Relaxed structures: Ge4Si11C

One point defect at a time was put into Ge4Si11C: Si vacancy (site 3 of 11); Si vacancy (site 6 of 11); Si vacancy (site 8 of 11). The perfect cell has 32 atoms. Its lattice was held, and the atoms relaxed.

A neutral Si vacancy (site 3 of 11) in Ge4Si11C (Pm), 32-atom cell, relaxed in r2SCAN:
31
Lattice="-6.5754 3.7991 -0.0032 -6.5754 -3.7991 -0.0032 4.3897 0 12.3933" pbc="T T T"
Ge -5.5 1.9 0.372
Ge -5.427 -1.9 0.913
Si -8.788 0.028 0.958
Si -2.213 -0.028 0.961
Si -7.704 -1.9 1.64
Si -10.996 -0.143 1.601
Si -4.42 0.143 1.604
Si -7.58 1.9 1.615
Si -7.727 1.9 3.934
Si -7.757 -1.9 3.985
Ge -10.89 -0.024 3.982
Ge -4.315 0.024 3.985
Ge -6.591 0.001 4.694
Ge -0.015 -0.001 4.698
Si -3.277 -1.9 4.875
Si -3.29 1.9 5.018
C -3.311 -1.9 6.789
Si -6.544 0.001 7.034
Si 0.031 -0.001 7.037
C -3.33 1.9 6.963
Si -5.164 -1.9 7.543
Si -2.423 -0.071 7.509
Si -8.998 0.071 7.505
Si -5.212 1.9 7.6
Si -2.539 -3.249 9.815
Si -4.795 -1.9 9.845
Si -2.539 -0.55 9.815
Si -5.444 1.9 9.921
Si -0.991 -1.9 10.878
Ge 2.139 -0.101 11.018
Ge -4.436 0.101 11.015

A neutral Si vacancy (site 3 of 11) in Ge4Si11C (Pm), 32-atom cell, relaxed in PBEsol:
31
Lattice="-6.5565 3.7879 0.0001 -6.5565 -3.7879 0.0001 4.3708 0 12.3806" pbc="T T T"
Ge -5.491 1.894 0.292
Ge -5.393 -1.894 0.922
Si -8.766 0.034 0.974
Si -2.209 -0.034 0.974
Si -7.675 -1.894 1.639
Si -10.975 -0.172 1.604
Si -4.418 0.172 1.604
Si -7.533 1.894 1.618
Si -7.704 1.894 3.931
Si -7.745 -1.894 3.979
Ge -10.857 -0.032 3.981
Ge -4.301 0.032 3.98
Ge -6.574 -0.003 4.715
Ge -0.017 0.003 4.714
Si -3.268 -1.894 4.878
Si -3.277 1.894 5.041
C -3.295 -1.894 6.789
C -3.306 1.894 6.975
Si -6.537 0.003 7.057
Si 0.02 -0.003 7.057
Si -5.142 -1.894 7.536
Si -2.446 -0.073 7.485
Si -9.002 0.073 7.485
Si -5.184 1.894 7.583
Si -2.543 -3.238 9.795
Si -4.798 -1.894 9.842
Si -2.543 -0.55 9.795
Si -5.439 1.894 9.897
Si -0.99 -1.894 10.871
Ge 2.127 -0.112 11.017
Ge -4.43 0.112 11.018

A neutral Si vacancy (site 6 of 11) in Ge4Si11C (Pm), 32-atom cell, relaxed in r2SCAN:
31
Lattice="-6.5754 3.7991 -0.0032 -6.5754 -3.7991 -0.0032 4.3897 0 12.3933" pbc="T T T"
Ge -5.466 -1.923 0.713
Si -2.094 0 0.717
Ge -5.466 1.923 0.713
Si -8.73 0 0.842
Si -4.331 0 1.482
Si -7.685 -1.904 1.641
Si -10.896 0 1.625
Si -7.685 1.904 1.641
Ge -4.541 0 3.911
Si -7.833 -1.936 4.005
Ge -10.912 0 4.047
Si -7.833 1.936 4.005
Ge -0.039 0 4.718
Ge -6.82 0 4.929
Si -3.395 -1.796 5.017
Si -3.395 1.796 5.017
C -3.609 -1.422 6.821
C -3.609 1.422 6.821
Si -0.018 0 7.049
Si -6.769 0 7.384
Si -2.548 0 7.541
Si -5.255 -1.838 7.652
Si -5.255 1.838 7.652
Si -8.305 0 9.581
Si -2.155 0 9.894
Si -5.265 -1.946 9.986
Si -5.265 1.946 9.986
Si -0.932 -1.869 10.652
Ge 2.592 0 10.658
Si -0.932 1.869 10.652
Ge -4.29 0 10.884

A neutral Si vacancy (site 6 of 11) in Ge4Si11C (Pm), 32-atom cell, relaxed in PBEsol:
31
Lattice="-6.5565 3.7879 0.0001 -6.5565 -3.7879 0.0001 4.3708 0 12.3806" pbc="T T T"
Ge -5.456 -1.918 0.703
Si -2.082 0 0.703
Ge -5.456 1.918 0.703
Si -8.706 0 0.847
Si -4.311 0 1.474
Si -10.869 0 1.63
Si -7.663 -1.9 1.652
Si -7.663 1.9 1.652
Ge -4.532 0 3.903
Si -7.815 -1.93 4.01
Ge -10.871 0 4.043
Si -7.815 1.93 4.01
Ge -0.034 0 4.728
Si -3.388 -1.792 5.023
Ge -6.8 0 4.951
Si -3.388 1.792 5.023
C -3.602 -1.436 6.823
C -3.602 1.436 6.823
Si -0.041 0 7.068
Si -6.76 0 7.402
Si -2.563 0 7.528
Si -5.244 -1.84 7.647
Si -5.244 1.84 7.647
Si -8.267 0 9.544
Si -2.165 0 9.873
Si -5.254 -1.951 9.979
Si -5.254 1.951 9.979
Si -0.938 -1.859 10.636
Ge 2.616 0 10.642
Si -0.938 1.859 10.636
Ge -4.293 0 10.88

A neutral Si vacancy (site 8 of 11) in Ge4Si11C (Pm), 32-atom cell, relaxed in r2SCAN:
31
Lattice="-6.5754 3.7991 -0.0032 -6.5754 -3.7991 -0.0032 4.3897 0 12.3933" pbc="T T T"
Ge -5.479 -1.9 0.749
Ge -5.485 1.9 0.697
Si -8.764 -0.003 0.777
Si -2.188 0.003 0.78
Si -7.716 -1.9 1.597
Si -10.923 -0.018 1.569
Si -4.348 0.018 1.573
Si -7.7 1.9 1.565
Si -7.732 -1.9 3.948
Si -7.846 1.9 3.884
Ge -10.839 -0.008 3.955
Ge -4.264 0.008 3.958
Ge -6.593 0.018 4.648
Ge -0.018 -0.018 4.651
Si -3.239 1.9 5.032
C -3.338 1.9 6.946
Si -6.538 0.023 6.997
Si 0.037 -0.023 7
C -3.299 -1.9 7.347
Si -5.204 -1.9 7.618
Si -2.406 -0.14 7.581
Si -8.982 0.14 7.577
Si -5.199 1.9 7.591
Si -8.797 0.012 9.924
Si -2.222 -0.012 9.927
Si -5.444 1.9 9.935
Si -5.491 -1.9 9.958
Si -1.083 -1.9 10.695
Si -1.124 1.9 10.666
Ge -4.396 -0.01 10.814
Ge 2.18 0.01 10.817

A neutral Si vacancy (site 8 of 11) in Ge4Si11C (Pm), 32-atom cell, relaxed in PBEsol:
31
Lattice="-6.5565 3.7879 0.0001 -6.5565 -3.7879 0.0001 4.3708 0 12.3806" pbc="T T T"
Ge -5.459 -1.894 0.744
Ge -5.471 1.894 0.745
Si -8.743 -0.001 0.776
Si -2.186 0.001 0.776
Si -7.694 -1.894 1.604
Si -10.887 -0.008 1.611
Si -4.33 0.008 1.611
Si -7.692 1.894 1.597
Si -7.956 1.894 3.92
Si -7.71 -1.894 3.956
Ge -4.171 -0.116 4.009
Ge -10.727 0.116 4.009
Ge -6.56 0.042 4.614
Ge -0.003 -0.042 4.614
Si -3.245 1.894 5.018
C -3.317 1.894 6.94
Si -6.531 0.023 6.977
Si 0.025 -0.023 6.976
C -3.292 -1.894 7.333
Si -5.191 -1.894 7.585
Si -2.416 -0.119 7.551
Si -8.972 0.119 7.551
Si -5.179 1.894 7.571
Si -5.498 -1.894 9.932
Si -8.777 0.01 9.904
Si -2.221 -0.01 9.904
Si -5.437 1.894 9.908
Si -1.086 -1.894 10.678
Si -1.135 1.894 10.686
Ge -4.392 -0.013 10.799
Ge 2.165 0.013 10.799
